Relaxed structures: CaAgO2

In CaAgO2, every Ag atom was replaced by Li, Na or Cu. Each began in the structure of CaAgO2, and the atoms and the lattice relaxed within its symmetry.

CaCuO2 (Cmme), held on the lattice of CaAgO2, relaxed in PBEsol (VASP):
{"group": "Cmme", "cell": {"a": 6.823, "b": 9.044, "c": 3.393}, "sites": [["Ca", "4c", 0, 0, 0], ["Cu", "4f", 0.25, 0.25, 0.5], ["O", "4b", 0.25, 0, 0.5], ["O", "4g", 0, 0.25, 0.2629]]}
